Trigonal MgCdMn4Te6 from first principles

MgCdMn4Te6 was modelled from MgCdZn4Te6 (P3m1; itself made from ZnTe by substitution) by replacing Zn by Mn.

How was it computed?
Our DFT code relaxed the cell in r2SCAN, with our DFT code's soft PAW datasets, plane waves to 500 eV, Gaussian smearing of 0.1 eV. That geometry also served for the hybrid HSE06 (VASP). A copy was also relaxed with PBEsol (our DFT code).

Computing times, on virtual CPUs of a shared AMD EPYC server
Method | k-points | One run
r2SCAN (our DFT code) | 8×8×2 | 2.5 min on 2 CPUs
PBEsol (our DFT code) | 8×8×2 | 90 s on 2 CPUs
MS0 (VASP) | 8×8×2 | not given
MS2 (VASP) | 8×8×2 | not given
HSE06 (VASP) | 4×4×1 | not given
HSEsol (VASP) | 4×4×1 | not given
PBEsol+DMFT (w2dynamics) | 8×8×2 | not given
One run is the wall time to compute the 12-atom cell from scratch, at fixed geometry with those k-points, plus any analysis of its bands, orbitals and charges, which differs between methods. DMFT's k-points and times are for primitive cells, which can have fewer atoms, and one run covers its bands and all the iterations of its loop.

Spin-orbit coupling is left out of the properties listed below, though the crystal holds Te. The formation energy's elemental references include antiferromagnetic fcc Mn. Bulk MgCdMn4Te6 was computed with parallel spins. At its relaxed geometry under PBEsol, the lower of two antiparallel starts ends about 150 meV per magnetic atom lower, so the moment, gap and stability given are not the ground state's.

What does the calculation predict?
Property | Method and value
Band gap (eV) | r2SCAN gives 0.97, HSE06 gives 1.85, PBEsol gives 0.00
Formation energy (eV/atom) | r2SCAN gives −0.643, PBEsol gives −0.100
Spin moment per atom (μB) | r2SCAN gives 1.67, HSE06 gives 1.67, PBEsol gives 1.66
Volume per atom (Å³) | r2SCAN gives 33.02, PBEsol gives 31.55

In r2SCAN the valence edge is mainly Te p; the conduction edge is mainly Mn d and Mn p. Dynamical mean-field theory (PBEsol+DMFT in w2dynamics; U = 6 eV and J = 0.76 eV on Mn d; a static U of 2 eV on Te p) describes the paramagnet at 600 K. Such results depend on U and J, and a gap is typically 0.6 eV off. The paramagnet is an insulator, whose gap is set by a wide band with few states. It has a gap of about 1.6 eV and unscreened d moments of up to 4.8 μB.

What is known of its stability?
At 0 K, r2SCAN finds no imaginary vibration at the zone centre.

Where are the atoms?
The crystal is trigonal (P3m1). Its primitive cell in fractional coordinates:
a, b, c = 4.544, 4.544, 22.158 Å; α, β, γ = 90°, 90°, 120°
Mg 0.3333 0.6667 0.4179
Mn 0 0 0.252
Mn 0.6667 0.3333 0.5847
Mn 0 0 0.7496
Mn 0.3333 0.6667 0.9146
Cd 0.6667 0.3333 0.0819
Te 0 0 0.1284
Te 0.3333 0.6667 0.2913
Te 0.6667 0.3333 0.4608
Te 0 0 0.6249
Te 0.3333 0.6667 0.79
Te 0.6667 0.3333 0.9539